Relaxed structures: AlN

Films of AlN with (110) faces were cut to different thicknesses. Each has the bulk's composition, and bare surfaces. The in-plane lattice was held at the bulk's, and all atoms relaxed.

AlN (P42/mnm), relaxed in HSE06:
{"group": "P4_2/mnm", "cell": {"a": 5.281, "c": 3.097}, "sites": [["Al", "4f", 0.1769, 0.1769, 0], ["N", "4g", 0.1847, 0.8153, 0]]}

The (110) surface of AlN (P42/mnm), 5.6 Å film, relaxed in HSE06:
12
Lattice="3.0975 0 0 0 7.4684 0 0 0 16.7436" pbc="T T F"
N 0 2.187 6.58
N 0 5.281 6.58
Al 1.549 1.455 6.906
Al 1.549 6.014 6.906
Al 0 3.734 7.546
N 1.549 0 8.052
N 1.549 3.734 8.691
Al 0 0 9.198
Al 1.549 2.28 9.837
Al 1.549 5.189 9.837
N 0 1.547 10.164
N 0 5.922 10.164

The (110) surface of AlN (P42/mnm), 5.6 Å film, relaxed in PBEsol:
12
Lattice="3.109 0 0 0 7.4872 0 0 0 16.7436" pbc="T T F"
N 0 2.187 6.558
N 0 5.301 6.558
Al 1.554 1.454 6.914
Al 1.554 6.034 6.914
Al 0 3.744 7.522
N 1.554 0 8.077
N 1.554 3.744 8.666
Al 0 0 9.222
Al 1.554 2.29 9.83
Al 1.554 5.197 9.83
N 0 1.557 10.185
N 0 5.93 10.185

The (110) surface of AlN (P42/mnm), 5.6 Å film, relaxed in r2SCAN:
12
Lattice="3.0999 0 0 0 7.4751 0 0 0 16.7436" pbc="T T F"
N 0 2.19 6.579
N 0 5.285 6.579
Al 1.55 1.452 6.898
Al 1.55 6.024 6.898
Al 0 3.738 7.546
N 1.55 0 8.051
N 1.55 3.738 8.693
Al 0 0 9.198
Al 1.55 2.286 9.846
Al 1.55 5.189 9.846
N 0 1.547 10.164
N 0 5.928 10.164

The (110) surface of AlN (P42/mnm), 9.4 Å film, relaxed in HSE06:
20
Lattice="3.0975 0 0 0 7.4684 0 0 0 20.4872" pbc="T T F"
N 0 2.248 6.657
N 0 5.22 6.657
Al 1.549 1.522 6.892
Al 1.549 5.947 6.892
Al 0 3.734 7.726
N 1.549 0 7.914
N 1.549 3.734 8.839
Al 0 0 8.942
N 0 1.379 10.244
Al 1.549 2.439 10.244
Al 1.549 5.029 10.244
N 0 6.089 10.244
Al 0 0 11.545
N 1.549 3.734 11.648
N 1.549 0 12.574
Al 0 3.734 12.761
Al 1.549 1.522 13.595
Al 1.549 5.947 13.595
N 0 2.248 13.83
N 0 5.22 13.83

The (110) surface of AlN (P42/mnm), 9.4 Å film, relaxed in PBEsol:
20
Lattice="3.109 0 0 0 7.4872 0 0 0 20.4872" pbc="T T F"
N 0 2.259 6.637
N 0 5.228 6.637
Al 1.554 1.526 6.886
Al 1.554 5.961 6.886
Al 0 3.744 7.72
N 1.554 0 7.912
N 1.554 3.744 8.834
Al 0 0 8.938
N 0 1.384 10.244
Al 1.554 2.443 10.244
Al 1.554 5.044 10.244
N 0 6.104 10.244
Al 0 0 11.549
N 1.554 3.744 11.653
N 1.554 0 12.575
Al 0 3.744 12.768
Al 1.554 1.526 13.601
Al 1.554 5.961 13.601
N 0 2.259 13.851
N 0 5.228 13.851

The (110) surface of AlN (P42/mnm), 9.4 Å film, relaxed in r2SCAN:
20
Lattice="3.0999 0 0 0 7.4751 0 0 0 20.4872" pbc="T T F"
N 0 2.25 6.652
N 0 5.225 6.652
Al 1.55 1.518 6.88
Al 1.55 5.957 6.88
Al 0 3.738 7.722
N 1.55 0 7.912
N 1.55 3.738 8.837
Al 0 0 8.942
N 0 1.381 10.244
Al 1.55 2.442 10.244
Al 1.55 5.033 10.244
N 0 6.094 10.244
Al 0 0 11.546
N 1.55 3.738 11.65
N 1.55 0 12.575
Al 0 3.738 12.765
Al 1.55 1.518 13.607
Al 1.55 5.957 13.607
N 0 2.25 13.835
N 0 5.225 13.835

The (110) surface of AlN (P42/mnm), 13.1 Å film, relaxed in HSE06:
28
Lattice="3.0975 0 0 0 7.4684 0 0 0 24.2308" pbc="T T F"
N 0 2.24 6.654
N 0 5.229 6.654
Al 1.549 1.515 6.902
Al 1.549 5.953 6.902
Al 0 3.734 7.71
N 1.549 0 7.937
N 1.549 3.734 8.824
Al 0 0 8.971
Al 1.549 2.426 10.224
Al 1.549 5.043 10.224
N 0 1.38 10.265
N 0 6.089 10.265
Al 0 0 11.595
N 1.549 3.734 11.607
N 1.549 0 12.624
Al 0 3.734 12.636
Al 1.549 1.308 14.006
N 0 2.355 13.966
N 0 5.114 13.966
Al 1.549 6.16 14.006
Al 0 3.734 15.26
N 1.549 0 15.407
N 1.549 3.734 16.294
Al 0 0 16.521
Al 1.549 2.219 17.329
Al 1.549 5.25 17.329
N 0 1.495 17.577
N 0 5.974 17.577

The (110) surface of AlN (P42/mnm), 13.1 Å film, relaxed in PBEsol:
28
Lattice="3.109 0 0 0 7.4872 0 0 0 24.2308" pbc="T T F"
N 0 2.249 6.628
N 0 5.239 6.628
Al 1.554 1.519 6.893
Al 1.554 5.968 6.893
Al 0 3.744 7.695
N 1.554 0 7.934
N 1.554 3.744 8.811
Al 0 0 8.966
Al 1.554 2.43 10.217
Al 1.554 5.058 10.217
N 0 1.383 10.265
N 0 6.104 10.265
Al 0 0 11.6
N 1.554 3.744 11.602
N 1.554 0 12.629
Al 0 3.744 12.631
Al 1.554 1.314 14.013
N 0 2.36 13.966
N 0 5.127 13.966
Al 1.554 6.173 14.013
Al 0 3.744 15.265
N 1.554 0 15.42
N 1.554 3.744 16.297
Al 0 0 16.535
Al 1.554 2.225 17.338
Al 1.554 5.263 17.338
N 0 1.495 17.603
N 0 5.992 17.603

The (110) surface of AlN (P42/mnm), 13.1 Å film, relaxed in r2SCAN:
28
Lattice="3.0999 0 0 0 7.4751 0 0 0 24.2308" pbc="T T F"
N 0 2.242 6.648
N 0 5.233 6.648
Al 1.55 1.512 6.888
Al 1.55 5.963 6.888
Al 0 3.738 7.705
N 1.55 0 7.933
N 1.55 3.738 8.821
Al 0 0 8.968
Al 1.55 2.429 10.223
Al 1.55 5.046 10.223
N 0 1.381 10.263
N 0 6.094 10.263
Al 0 0 11.593
N 1.55 3.738 11.608
N 1.55 0 12.623
Al 0 3.738 12.638
Al 1.55 1.309 14.008
N 0 2.356 13.968
N 0 5.119 13.968
Al 1.55 6.167 14.008
Al 0 3.738 15.263
N 1.55 0 15.41
N 1.55 3.738 16.298
Al 0 0 16.526
Al 1.55 2.226 17.343
Al 1.55 5.249 17.343
N 0 1.496 17.583
N 0 5.979 17.583

The (110) surface of AlN (P42/mnm), 16.8 Å film, relaxed in HSE06:
36
Lattice="3.0975 0 0 0 7.4684 0 0 0 27.9744" pbc="T T F"
N 0 2.242 6.66
N 0 5.227 6.66
Al 1.549 1.517 6.905
Al 1.549 5.951 6.905
Al 0 3.734 7.72
N 1.549 0 7.937
N 1.549 3.734 8.834
Al 0 0 8.97
Al 1.549 2.427 10.233
Al 1.549 5.041 10.233
N 0 1.381 10.264
N 0 6.088 10.264
Al 0 0 11.587
N 1.549 3.734 11.623
N 1.549 0 12.613
Al 0 3.734 12.66
Al 1.549 1.323 13.987
N 0 2.357 13.987
N 0 5.111 13.987
Al 1.549 6.145 13.987
Al 0 3.734 15.314
N 1.549 0 15.361
Al 0 0 16.387
N 1.549 3.734 16.352
N 0 1.381 17.71
Al 1.549 2.427 17.741
Al 1.549 5.041 17.741
N 0 6.088 17.71
Al 0 0 19.005
N 1.549 3.734 19.14
N 1.549 0 20.038
Al 0 3.734 20.254
Al 1.549 1.517 21.07
Al 1.549 5.951 21.07
N 0 2.242 21.314
N 0 5.227 21.314

The (110) surface of AlN (P42/mnm), 16.8 Å film, relaxed in PBEsol:
36
Lattice="3.109 0 0 0 7.4872 0 0 0 27.9744" pbc="T T F"
N 0 2.251 6.63
N 0 5.236 6.63
Al 1.554 1.521 6.89
Al 1.554 5.966 6.89
Al 0 3.744 7.702
N 1.554 0 7.928
N 1.554 3.744 8.817
Al 0 0 8.958
Al 1.554 2.431 10.222
Al 1.554 5.056 10.222
N 0 1.385 10.258
N 0 6.102 10.258
Al 0 0 11.585
N 1.554 3.744 11.615
N 1.554 0 12.611
Al 0 3.744 12.654
Al 1.554 1.329 13.987
N 0 2.364 13.987
N 0 5.123 13.987
Al 1.554 6.158 13.987
Al 0 3.744 15.32
N 1.554 0 15.364
Al 0 0 16.389
N 1.554 3.744 16.36
N 0 1.385 17.717
N 0 6.102 17.717
Al 1.554 2.431 17.752
Al 1.554 5.056 17.752
Al 0 0 19.016
N 1.554 3.744 19.157
N 1.554 0 20.046
Al 0 3.744 20.273
Al 1.554 1.521 21.084
Al 1.554 5.966 21.084
N 0 2.251 21.344
N 0 5.236 21.344

The (110) surface of AlN (P42/mnm), 16.8 Å film, relaxed in r2SCAN:
36
Lattice="3.0999 0 0 0 7.4751 0 0 0 27.9744" pbc="T T F"
N 0 2.244 6.652
N 0 5.231 6.652
Al 1.55 1.513 6.89
Al 1.55 5.962 6.89
Al 0 3.738 7.713
N 1.55 0 7.931
N 1.55 3.738 8.829
Al 0 0 8.965
Al 1.55 2.43 10.23
Al 1.55 5.045 10.23
N 0 1.383 10.26
N 0 6.092 10.26
Al 0 0 11.584
N 1.55 3.738 11.622
N 1.55 0 12.611
Al 0 3.738 12.66
Al 1.55 1.324 13.987
N 0 2.358 13.987
N 0 5.117 13.987
Al 1.55 6.151 13.987
Al 0 3.738 15.314
N 1.55 0 15.364
Al 0 0 16.39
N 1.55 3.738 16.353
N 0 1.383 17.714
Al 1.55 2.43 17.744
Al 1.55 5.045 17.744
N 0 6.092 17.714
Al 0 0 19.009
N 1.55 3.738 19.145
N 1.55 0 20.043
Al 0 3.738 20.262
Al 1.55 1.513 21.085
Al 1.55 5.962 21.085
N 0 2.244 21.322
N 0 5.231 21.322
